Crystal record: NaV3Fe2O8 (R3m)

The starting structure is that of LiCr3Fe2O8 (R3m), with Cr replaced by V, and Li replaced by Na.

Method
VASP relaxed the atoms and the lattice in PBE+U, with PBE PAW potentials (O, Na_pv, V_pv, Fe_pv), a 520 eV cutoff, Gaussian smearing of 0.05 eV, U = 3.25 eV on V d, U = 5.3 eV on Fe d and 5×5×5 k-points along the computed cell's own vectors. r2SCAN was run once at that geometry, with no U, from the same starting spins. The spins are collinear and spin–orbit coupling is left out, so no moment has an orbital part. An atom's moment is the part within a sphere round it, so the atoms' moments needn't add up to the cell's. In a test, such moments on V to Ni lay typically 0.2 to 0.4 μB from measured ordered moments. In a test, a search of spin orders like the one below ended with antiparallel spins for three in four known antiferromagnets, and with parallel ones for seven in eight ferromagnets.

Computing times, on virtual CPUs of a shared server
Method | k-points | Work | Runs | Total CPU time
PBE+U (VASP) | 5×5×5 | 1 cell of 14 atoms, relaxed | 12 | 3.6 h
r2SCAN (VASP) | 5×5×5 | 1 cell of 14 atoms, fixed geometry | 1 | 26 min
A total includes any relaxation, mostly from another method's geometry, and further runs for band edges, spin states, other properties or references, whose cells and meshes can differ.

A machine-learned potential finds that the relaxed structure, once disturbed, distorts and gains about 26 meV per atom or more. The PBE+U formation energy is against the pure elements, each relaxed by the same method but with no U on V or Fe. It includes the fitted corrections of Wang et al. (2021) that the Materials Project uses: −0.687 eV for each O, −1.700 eV for each V and −2.256 eV for each Fe. In a test on known compounds, such values lay typically 0.05 eV per atom from measured enthalpies, and over 0.18 in one case of ten. It doesn't show whether the crystal is stable against other compounds.

Structure
The crystal is trigonal, R3m (No. 160, hexagonal axes), with a = 6.105 Å, c = 15.031 Å. These and the sites are of the conventional cell, and the computed one has 14 atoms.

Element | Site | Position | Spin moment in PBE+U (μB) | Spin moment in r2SCAN (μB)
O | 9b | 0.0449, 0.5225, 0.1297 | 0.11 | 0.14
O | 3a | 0, 0, 0.6074 | −0.03 | −0.05
O | 3a | 0, 0, 0.1339 | −0.11 | −0.12
O | 9b | 0.3166, 0.1583, 0.2904 | −0.06 | −0.05
Na | 3a | 0, 0, 0.7492 | 0.00 | 0.00
V | 9b | 0.1706, 0.3412, 0.2071 | 1.85 | 1.75
Fe | 3a | 0, 0, 0.9992 | −4.18 | −3.87
Fe | 3a | 0, 0, 0.3785 | 4.28 | 4.10

Results
Net spin moment of the 14-atom cell: PBE+U gives 6.00 μB, r2SCAN gives 5.95 μB
Formation energy: PBE+U gives −2.149 eV/atom
Volume: PBE+U gives 11.55 Å³ per atom

In PBE+U the state given has antiparallel spins that don't cancel, and a gap at the computed k-points. Its spins started with sizes of 3 μB on V and 5 μB on Fe. The crystal was first relaxed from a start with parallel spins, and two other patterns of signs were then tried at that geometry. The lower lay 71 meV per atom of Fe or V below the first state, so it was relaxed in its turn and is the one given. The first had parallel spins, with a net moment of 16.00 μB for this cell. An order that wasn't tried may lie lower. The relaxation kept the symmetry of the atoms and their starting spins. Any distortions of under 0.02 Å were then averaged out.